Relaxed structures: W2Nb

Biaxial strain was applied to W2Nb in the (100) plane. Positive strain is tensile. The atoms and the rest of the lattice relaxed, so that the only stress is the imposed one.

W2Nb (Cmcm), relaxed in LDA (VASP):
{"group": "Cmcm", "cell": {"a": 3.165, "b": 13.503, "c": 4.489}, "sites": [["Nb", "4c", 0, 0.4164, 0.75], ["W", "4c", 0, 0.0863, 0.75], ["W", "4c", 0, 0.2524, 0.25]]}

W2Nb (Cmcm), relaxed in HISS+SOC (our DFT code):
{"group": "Cmcm", "cell": {"a": 3.197, "b": 13.609, "c": 4.512}, "sites": [["Nb", "4c", 0, "5/12", 0.75], ["W", "4c", 0, 0.0867, 0.75], ["W", "4c", 0, 0.2526, 0.25]]}

W2Nb (Cmcm), -2.4% biaxial strain in the (100) plane, relaxed in r2SCAN (our DFT code):
{"group": "Cmcm", "cell": {"a": 3.265, "b": 13.316, "c": 4.425}, "sites": [["Nb", "4c", 0, 0.4166, 0.75], ["W", "4c", 0, 0.086, 0.75], ["W", "4c", 0, 0.2521, 0.25]]}

W2Nb (Cmcm), -2.4% biaxial strain in the (100) plane, relaxed in PBEsol (our DFT code):
{"group": "Cmcm", "cell": {"a": 3.245, "b": 13.237, "c": 4.4}, "sites": [["Nb", "4c", 0, 0.4165, 0.75], ["W", "4c", 0, 0.0856, 0.75], ["W", "4c", 0, 0.2518, 0.25]]}

W2Nb (Cmcm), -2.4% biaxial strain in the (100) plane, relaxed in LDA (VASP):
{"group": "Cmcm", "cell": {"a": 3.23, "b": 13.179, "c": 4.382}, "sites": [["Nb", "4c", 0, 0.4164, 0.75], ["W", "4c", 0, 0.0859, 0.75], ["W", "4c", 0, 0.252, 0.25]]}

W2Nb (Cmcm), -2.4% biaxial strain in the (100) plane, relaxed in HSE06 (our DFT code):
{"group": "Cmcm", "cell": {"a": 3.256, "b": 13.281, "c": 4.407}, "sites": [["Nb", "4c", 0, 0.4167, 0.75], ["W", "4c", 0, 0.086, 0.75], ["W", "4c", 0, 0.2522, 0.25]]}

W2Nb (Cmcm), -2.4% biaxial strain in the (100) plane, relaxed in HISS+SOC (our DFT code):
{"group": "Cmcm", "cell": {"a": 3.264, "b": 13.283, "c": 4.404}, "sites": [["Nb", "4c", 0, 0.4167, 0.75], ["W", "4c", 0, 0.0862, 0.75], ["W", "4c", 0, 0.2522, 0.25]]}

W2Nb (Cmcm), -1.2% biaxial strain in the (100) plane, relaxed in r2SCAN (our DFT code):
{"group": "Cmcm", "cell": {"a": 3.231, "b": 13.48, "c": 4.48}, "sites": [["Nb", "4c", 0, 0.4166, 0.75], ["W", "4c", 0, 0.0862, 0.75], ["W", "4c", 0, 0.2523, 0.25]]}

W2Nb (Cmcm), -1.2% biaxial strain in the (100) plane, relaxed in PBEsol (our DFT code):
{"group": "Cmcm", "cell": {"a": 3.211, "b": 13.4, "c": 4.454}, "sites": [["Nb", "4c", 0, 0.4165, 0.75], ["W", "4c", 0, 0.0858, 0.75], ["W", "4c", 0, 0.252, 0.25]]}

W2Nb (Cmcm), -1.2% biaxial strain in the (100) plane, relaxed in LDA (VASP):
{"group": "Cmcm", "cell": {"a": 3.196, "b": 13.341, "c": 4.436}, "sites": [["Nb", "4c", 0, 0.4165, 0.75], ["W", "4c", 0, 0.0861, 0.75], ["W", "4c", 0, 0.2522, 0.25]]}

W2Nb (Cmcm), -1.2% biaxial strain in the (100) plane, relaxed in HSE06 (our DFT code):
{"group": "Cmcm", "cell": {"a": 3.227, "b": 13.445, "c": 4.461}, "sites": [["Nb", "4c", 0, 0.4167, 0.75], ["W", "4c", 0, 0.0862, 0.75], ["W", "4c", 0, 0.2524, 0.25]]}

W2Nb (Cmcm), -1.2% biaxial strain in the (100) plane, relaxed in HISS+SOC (our DFT code):
{"group": "Cmcm", "cell": {"a": 3.23, "b": 13.446, "c": 4.458}, "sites": [["Nb", "4c", 0, 0.4167, 0.75], ["W", "4c", 0, 0.0864, 0.75], ["W", "4c", 0, 0.2524, 0.25]]}

W2Nb (Cmcm), +1.2% biaxial strain in the (100) plane, relaxed in r2SCAN (our DFT code):
{"group": "Cmcm", "cell": {"a": 3.174, "b": 13.807, "c": 4.589}, "sites": [["Nb", "4c", 0, 0.4165, 0.75], ["W", "4c", 0, 0.0867, 0.75], ["W", "4c", 0, 0.2526, 0.25]]}

W2Nb (Cmcm), +1.2% biaxial strain in the (100) plane, relaxed in PBEsol (our DFT code):
{"group": "Cmcm", "cell": {"a": 3.153, "b": 13.725, "c": 4.562}, "sites": [["Nb", "4c", 0, 0.4165, 0.75], ["W", "4c", 0, 0.0862, 0.75], ["W", "4c", 0, 0.2523, 0.25]]}

W2Nb (Cmcm), +1.2% biaxial strain in the (100) plane, relaxed in LDA (VASP):
{"group": "Cmcm", "cell": {"a": 3.137, "b": 13.665, "c": 4.543}, "sites": [["Nb", "4c", 0, 0.4164, 0.75], ["W", "4c", 0, 0.0865, 0.75], ["W", "4c", 0, 0.2526, 0.25]]}

W2Nb (Cmcm), +1.2% biaxial strain in the (100) plane, relaxed in HSE06 (our DFT code):
{"group": "Cmcm", "cell": {"a": 3.17, "b": 13.771, "c": 4.569}, "sites": [["Nb", "4c", 0, 0.4166, 0.75], ["W", "4c", 0, 0.0868, 0.75], ["W", "4c", 0, 0.2527, 0.25]]}

W2Nb (Cmcm), +1.2% biaxial strain in the (100) plane, relaxed in HISS+SOC (our DFT code):
{"group": "Cmcm", "cell": {"a": 3.166, "b": 13.773, "c": 4.566}, "sites": [["Nb", "4c", 0, 0.4166, 0.75], ["W", "4c", 0, 0.0869, 0.75], ["W", "4c", 0, 0.2527, 0.25]]}

W2Nb (Cmcm), +2.4% biaxial strain in the (100) plane, relaxed in r2SCAN (our DFT code):
{"group": "Cmcm", "cell": {"a": 3.148, "b": 13.971, "c": 4.643}, "sites": [["Nb", "4c", 0, 0.4164, 0.75], ["W", "4c", 0, 0.0869, 0.75], ["W", "4c", 0, 0.2528, 0.25]]}

W2Nb (Cmcm), +2.4% biaxial strain in the (100) plane, relaxed in PBEsol (our DFT code):
{"group": "Cmcm", "cell": {"a": 3.127, "b": 13.888, "c": 4.617}, "sites": [["Nb", "4c", 0, 0.4164, 0.75], ["W", "4c", 0, 0.0864, 0.75], ["W", "4c", 0, 0.2525, 0.25]]}

W2Nb (Cmcm), +2.4% biaxial strain in the (100) plane, relaxed in LDA (VASP):
{"group": "Cmcm", "cell": {"a": 3.111, "b": 13.827, "c": 4.597}, "sites": [["Nb", "4c", 0, 0.4163, 0.75], ["W", "4c", 0, 0.0868, 0.75], ["W", "4c", 0, 0.2527, 0.25]]}

W2Nb (Cmcm), +2.4% biaxial strain in the (100) plane, relaxed in HSE06 (our DFT code):
{"group": "Cmcm", "cell": {"a": 3.146, "b": 13.935, "c": 4.624}, "sites": [["Nb", "4c", 0, 0.4166, 0.75], ["W", "4c", 0, 0.087, 0.75], ["W", "4c", 0, 0.2529, 0.25]]}

W2Nb (Cmcm), +2.4% biaxial strain in the (100) plane, relaxed in HISS+SOC (our DFT code):
{"group": "Cmcm", "cell": {"a": 3.14, "b": 13.936, "c": 4.62}, "sites": [["Nb", "4c", 0, 0.4165, 0.75], ["W", "4c", 0, 0.0871, 0.75], ["W", "4c", 0, 0.2529, 0.25]]}

W2Nb (Cmcm), +2.4% biaxial strain in the (100) plane, other dimensions held, relaxed in r2SCAN (our DFT code):
{"group": "Cmcm", "cell": {"a": 3.201, "b": 13.971, "c": 4.643}, "sites": [["Nb", "4c", 0, 0.4165, 0.75], ["W", "4c", 0, 0.0871, 0.75], ["W", "4c", 0, 0.253, 0.25]]}

W2Nb (Cmcm), +2.4% biaxial strain in the (100) plane, other dimensions held, relaxed in PBEsol (our DFT code):
{"group": "Cmcm", "cell": {"a": 3.181, "b": 13.888, "c": 4.617}, "sites": [["Nb", "4c", 0, 0.4164, 0.75], ["W", "4c", 0, 0.0866, 0.75], ["W", "4c", 0, 0.2526, 0.25]]}

W2Nb (Cmcm), +2.4% biaxial strain in the (100) plane, other dimensions held, relaxed in LDA (VASP):
{"group": "Cmcm", "cell": {"a": 3.165, "b": 13.827, "c": 4.597}, "sites": [["Nb", "4c", 0, 0.4164, 0.75], ["W", "4c", 0, 0.087, 0.75], ["W", "4c", 0, 0.2529, 0.25]]}

W2Nb (Cmcm), +2.4% biaxial strain in the (100) plane, other dimensions held, relaxed in HSE06 (our DFT code):
{"group": "Cmcm", "cell": {"a": 3.199, "b": 13.935, "c": 4.624}, "sites": [["Nb", "4c", 0, 0.4166, 0.75], ["W", "4c", 0, 0.0873, 0.75], ["W", "4c", 0, 0.2531, 0.25]]}

W2Nb (Cmcm), +2.4% biaxial strain in the (100) plane, other dimensions held, relaxed in HISS+SOC (our DFT code):
{"group": "Cmcm", "cell": {"a": 3.197, "b": 13.936, "c": 4.62}, "sites": [["Nb", "4c", 0, 0.4166, 0.75], ["W", "4c", 0, 0.0874, 0.75], ["W", "4c", 0, 0.2531, 0.25]]}
